Relaxed structures: CdMnSe2

A uniaxial stress strained CdMnSe2 along [0001]. Positive strain is tensile. Indices refer to the conventional cell of the ordered crystal (R-3m). On the cubic axes of the simpler crystal in which Mn and Cd aren't told apart, [0001] is of the type <111>. The atoms and the rest of the lattice relaxed, so that the only stress is the imposed one.

CdMnSe2 (R-3m), spin-polarized, relaxed in PBE (VASP):
{"group": "R-3m", "cell": {"a": 3.941, "c": 19.474}, "sites": [["Cd", "3a", 0, 0, 0], ["Mn", "3b", 0, 0, 0.5], ["Se", "6c", 0, 0, 0.2437]]}

CdMnSe2 (R-3m), -1.5% uniaxial strain along [0001], spin-polarized, relaxed in PBE (VASP):
{"group": "R-3m", "cell": {"a": 3.96, "c": 19.182}, "sites": [["Cd", "3a", 0, 0, 0], ["Mn", "3b", 0, 0, 0.5], ["Se", "6c", 0, 0, 0.2437]]}

CdMnSe2 (R-3m), -0.75% uniaxial strain along [0001], spin-polarized, relaxed in PBE (VASP):
{"group": "R-3m", "cell": {"a": 3.95, "c": 19.328}, "sites": [["Cd", "3a", 0, 0, 0], ["Mn", "3b", 0, 0, 0.5], ["Se", "6c", 0, 0, 0.2437]]}

CdMnSe2 (R-3m), +0.75% uniaxial strain along [0001], spin-polarized, relaxed in PBE (VASP):
{"group": "R-3m", "cell": {"a": 3.931, "c": 19.62}, "sites": [["Cd", "3a", 0, 0, 0], ["Mn", "3b", 0, 0, 0.5], ["Se", "6c", 0, 0, 0.2437]]}

CdMnSe2 (R-3m), +1.5% uniaxial strain along [0001], spin-polarized, relaxed in PBE (VASP):
{"group": "R-3m", "cell": {"a": 3.921, "c": 19.766}, "sites": [["Cd", "3a", 0, 0, 0], ["Mn", "3b", 0, 0, 0.5], ["Se", "6c", 0, 0, 0.2437]]}

CdMnSe2 (R-3m), +1.5% uniaxial strain along [0001], other dimensions held, spin-polarized, relaxed in PBE (VASP):
{"group": "R-3m", "cell": {"a": 3.941, "c": 19.766}, "sites": [["Cd", "3a", 0, 0, 0], ["Mn", "3b", 0, 0, 0.5], ["Se", "6c", 0, 0, 0.2436]]}
